Relaxed structures: ScZr3Sn2

In ScZr3Sn2, every Sn atom was replaced by Al, Ga or Ge. Each began in the structure of ScZr3Sn2, and the atoms and the lattice relaxed within its symmetry.

ScZr3Sn2 (P-4m2), relaxed in AM05 (VASP):
{"group": "P-4m2", "cell": {"a": 4.116, "c": 7.897}, "sites": [["Sc", "1a", 0, 0, 0], ["Sn", "2g", 0, 0.5, 0.7231], ["Zr", "1b", 0.5, 0.5, 0], ["Zr", "2g", 0, 0.5, 0.3522]]}

ScZr3Sn2 (P-4m2), relaxed in MS0 (VASP):
{"group": "P-4m2", "cell": {"a": 4.161, "c": 7.908}, "sites": [["Sc", "1a", 0, 0, 0], ["Sn", "2g", 0, 0.5, 0.722], ["Zr", "1b", 0.5, 0.5, 0], ["Zr", "2g", 0, 0.5, 0.3502]]}

ScZr3Al2 (P-4m2), relaxed in PBEsol (our DFT code):
{"group": "P-4m2", "cell": {"a": 4.051, "c": 7.612}, "sites": [["Al", "2g", 0, 0.5, 0.722], ["Sc", "1a", 0, 0, 0], ["Zr", "1b", 0.5, 0.5, 0], ["Zr", "2g", 0, 0.5, 0.348]]}

ScZr3Al2 (P-4m2), relaxed in AM05 (VASP):
{"group": "P-4m2", "cell": {"a": 4.05, "c": 7.624}, "sites": [["Al", "2g", 0, 0.5, 0.7223], ["Sc", "1a", 0, 0, 0], ["Zr", "1b", 0.5, 0.5, 0], ["Zr", "2g", 0, 0.5, 0.3484]]}

ScZr3Al2 (P-4m2), relaxed in MS0 (VASP):
{"group": "P-4m2", "cell": {"a": 4.106, "c": 7.662}, "sites": [["Al", "2g", 0, 0.5, 0.7225], ["Sc", "1a", 0, 0, 0], ["Zr", "1b", 0.5, 0.5, 0], ["Zr", "2g", 0, 0.5, 0.3471]]}

ScZr3Ga2 (P-4m2), relaxed in PBEsol (our DFT code):
{"group": "P-4m2", "cell": {"a": 3.986, "c": 7.535}, "sites": [["Ga", "2g", 0, 0.5, 0.7231], ["Sc", "1a", 0, 0, 0], ["Zr", "1b", 0.5, 0.5, 0], ["Zr", "2g", 0, 0.5, 0.3538]]}

ScZr3Ga2 (P-4m2), relaxed in AM05 (VASP):
{"group": "P-4m2", "cell": {"a": 3.988, "c": 7.54}, "sites": [["Ga", "2g", 0, 0.5, 0.7234], ["Sc", "1a", 0, 0, 0], ["Zr", "1b", 0.5, 0.5, 0], ["Zr", "2g", 0, 0.5, 0.3539]]}

ScZr3Ga2 (P-4m2), relaxed in MS0 (VASP):
{"group": "P-4m2", "cell": {"a": 4.031, "c": 7.568}, "sites": [["Ga", "2g", 0, 0.5, 0.7246], ["Sc", "1a", 0, 0, 0], ["Zr", "1b", 0.5, 0.5, 0], ["Zr", "2g", 0, 0.5, 0.3538]]}

ScZr3Ge2 (P-4m2), relaxed in PBEsol (our DFT code):
{"group": "P-4m2", "cell": {"a": 3.92, "c": 7.595}, "sites": [["Ge", "2g", 0, 0.5, 0.7255], ["Sc", "1a", 0, 0, 0], ["Zr", "1b", 0.5, 0.5, 0], ["Zr", "2g", 0, 0.5, 0.3596]]}

ScZr3Ge2 (P-4m2), relaxed in AM05 (VASP):
{"group": "P-4m2", "cell": {"a": 3.919, "c": 7.594}, "sites": [["Ge", "2g", 0, 0.5, 0.7258], ["Sc", "1a", 0, 0, 0], ["Zr", "1b", 0.5, 0.5, 0], ["Zr", "2g", 0, 0.5, 0.3597]]}

ScZr3Ge2 (P-4m2), relaxed in MS0 (VASP):
{"group": "P-4m2", "cell": {"a": 3.964, "c": 7.608}, "sites": [["Ge", "2g", 0, 0.5, 0.7226], ["Sc", "1a", 0, 0, 0], ["Zr", "1b", 0.5, 0.5, 0], ["Zr", "2g", 0, 0.5, 0.3575]]}

ScZr3Al2 (P-4m2), held on the lattice of ScZr3Sn2, relaxed in r2SCAN (our DFT code):
{"group": "P-4m2", "cell": {"a": 4.186, "c": 7.904}, "sites": [["Al", "2g", 0, 0.5, 0.7241], ["Sc", "1a", 0, 0, 0], ["Zr", "1b", 0.5, 0.5, 0], ["Zr", "2g", 0, 0.5, 0.3456]]}

ScZr3Al2 (P-4m2), held on the lattice of ScZr3Sn2, relaxed in PBEsol (our DFT code):
{"group": "P-4m2", "cell": {"a": 4.117, "c": 7.894}, "sites": [["Al", "2g", 0, 0.5, 0.7218], ["Sc", "1a", 0, 0, 0], ["Zr", "1b", 0.5, 0.5, 0], ["Zr", "2g", 0, 0.5, 0.3455]]}

ScZr3Al2 (P-4m2), held on the lattice of ScZr3Sn2, relaxed in AM05 (VASP):
{"group": "P-4m2", "cell": {"a": 4.115, "c": 7.898}, "sites": [["Al", "2g", 0, 0.5, 0.7224], ["Sc", "1a", 0, 0, 0], ["Zr", "1b", 0.5, 0.5, 0], ["Zr", "2g", 0, 0.5, 0.3463]]}

ScZr3Al2 (P-4m2), held on the lattice of ScZr3Sn2, relaxed in MS0 (VASP):
{"group": "P-4m2", "cell": {"a": 4.161, "c": 7.908}, "sites": [["Al", "2g", 0, 0.5, 0.7224], ["Sc", "1a", 0, 0, 0], ["Zr", "1b", 0.5, 0.5, 0], ["Zr", "2g", 0, 0.5, 0.3445]]}
